Trigonal Al4Se3 from first principles

This crystal was derived from Bi4Se3 (R-3m) by replacing Bi by Al.

How was it computed?
rev-vdW-DF2: plane-wave DFT (VASP), gave the structure

Computing times, on virtual CPUs of a shared server
Method | k-points | One run
rev-vdW-DF2 (VASP) | 10×10×10 | 3 min on 1 CPU
SCAN (VASP) | 10×10×10 | 2.9 min on 2 CPUs
One run is the wall time to compute the 7-atom cell from scratch, at fixed geometry with those k-points, plus any analysis of its bands, orbitals and charges, which differs between methods.

The density of states is a broadened average over interpolated bands, and can be 20% or more from the value at the Fermi level itself.

Where are the atoms?
data_Al4Se3
_symmetry_space_group_name_H-M 'R-3m'
_symmetry_Int_Tables_number 166
_cell_length_a 3.746
_cell_length_b 3.746
_cell_length_c 34.843
_cell_angle_alpha 90
_cell_angle_beta 90
_cell_angle_gamma 120
loop_
_atom_site_label
_atom_site_fract_x
_atom_site_fract_y
_atom_site_fract_z
Se1 0 0 0
Se2 0 0 0.4265
Al1 0 0 0.2863
Al2 0 0 0.1421

What does the calculation predict?
Formation energy (eV/atom): rev-vdW-DF2 gives −0.380
Volume per atom (Å³): rev-vdW-DF2 gives 20.16
Density of states at E_F (states/eV per atom): rev-vdW-DF2 gives 0.37

It has no band gap in rev-vdW-DF2, and the states at the Fermi level are mainly Al s and Se p.